Relaxed structures: W2MoSi6

Biaxial strain was applied to W2MoSi6 in the (001) plane. Positive strain is tensile. Indices refer to the conventional cell of the ordered crystal (C222). On the hexagonal axes of the simpler crystal in which Mo and W aren't told apart, (001) is of the type {0001}. The atoms and the rest of the lattice relaxed, so that the only stress is the imposed one.

W2MoSi6 (C222), +2% biaxial strain in the (001) plane, relaxed in PBE (VASP):
{"group": "C222", "cell": {"a": 4.705, "b": 8.158, "c": 6.549}, "sites": [["Mo", "2b", 0, 0.5, 0], ["Si", "4g", 0, 0.1626, 0], ["Si", "8l", 0.2462, 0.0816, 0.6673], ["W", "4k", 0.25, 0.25, 0.3331]]}

W2MoSi6 (C222), +3% biaxial strain in the (001) plane, relaxed in PBE (VASP):
{"group": "C222", "cell": {"a": 4.751, "b": 8.238, "c": 6.511}, "sites": [["Mo", "2b", 0, 0.5, 0], ["Si", "4g", 0, 0.1625, 0], ["Si", "8l", 0.2461, 0.0816, 0.6673], ["W", "4k", 0.25, 0.25, 0.3332]]}

W2MoSi6 (C222), +3% biaxial strain in the (001) plane, other dimensions held, relaxed in PBE (VASP):
{"group": "C222", "cell": {"a": 4.751, "b": 8.238, "c": 6.632}, "sites": [["Mo", "2b", 0, 0.5, 0], ["Si", "4g", 0, 0.1628, 0], ["Si", "8l", 0.2467, 0.0818, 0.6672], ["W", "4k", 0.25, 0.25, 0.3331]]}
